Hexagonal CoMoN2 from first principles

CoMoN2 was built from ZnMoN2 (P63/mmc) by replacing Zn by Cd, then replacing Cd by Co.

Method
The geometry is from r2SCAN (our DFT code, 500 eV cutoff) under symmetry constraints. Single-point runs followed with optB88-vdW+SOC (VASP). Values from PBEsol (our DFT code) follow a separate relaxation.

Computing times, on virtual CPUs of a shared AMD EPYC server
Method | k-points | One run
r2SCAN (our DFT code) | 14×14×3 | 56 s on 1 CPU
r2SCAN (VASP) | 14×14×3 | not given
PBEsol (our DFT code) | 14×14×3 | 24 s on 1 CPU
optB88-vdW+SOC (VASP) | 14×14×3 | not given
r2SCAN (our DFT code, second run) | 14×14×3 | 31 s on 1 CPU
HSE06 (our DFT code) | 13×13×3 | 91 s on 8 CPUs
PBEsol+DMFT (w2dynamics) | 20×20×6 | not given
One run is the wall time to compute the 8-atom cell from scratch, at fixed geometry with those k-points, plus any analysis of its bands, orbitals and charges, which differs between methods. DMFT's k-points and times are for primitive cells, which can have fewer atoms, and one run covers its bands and all the iterations of its loop.

Bulk CoMoN2 was computed with parallel spins. At its relaxed geometry under PBEsol, the lower of two antiparallel starts ends within 15 meV per magnetic atom, so the true order is left open.

Structure
The crystal is hexagonal (P63/mmc). Its primitive cell in extended XYZ format, in Å:
8
Lattice="1.4431 0 2.4995 -2.8862 0 0 0 -10.6328 0" pbc="T T T"
N -1.443 -6.683 0.833
N 0 -3.95 1.666
N 0 -1.366 1.666
N -1.443 -9.266 0.833
Co 0 0 0
Co 0 -5.316 0
Mo -1.443 -2.658 0.833
Mo 0 -7.975 1.666

Properties
Method | Formation energy (eV/atom) | Spin moment per atom (μB) | Volume per atom (Å³) | Bulk modulus (GPa)
r2SCAN | −0.256 | 0.75 | 9.59 | n/a
PBEsol | −0.134 | 0.72 | 9.29 | 290
optB88-vdW+SOC | n/a | 0.71 | n/a | n/a

It has no band gap in r2SCAN, and the states at the Fermi level are mainly Co d and Mo d. In VASP, r2SCAN gives a formation energy of −0.300 eV/atom. The hybrid HSE06 in our DFT code disagrees on the formation energy, giving −0.400 eV/atom. Local-orbital LDA in the program CP2K disagrees on the formation energy, giving −0.397 eV/atom. Dynamical mean-field theory (PBEsol+DMFT in w2dynamics; U = 8.1 eV and J = 0.88 eV on Co d; U = 3.7 eV and J = 0.53 eV on Mo d; a static U of 6 eV on N p) describes the paramagnet at 600 K. Such results depend on U and J, and a gap is typically 0.6 eV off. The paramagnet is an insulator, whose states are 79% Co and Mo d just below the gap and 75% just above. It has a gap of about 1.0 eV and unscreened d moments of up to 2.8 μB.

Stability
At 0 K, r2SCAN finds no imaginary vibration at the zone centre, though the machine-learned potential SevenNet-0 finds it unstable, with imaginary vibration at the zone centre (down to 169i cm⁻¹).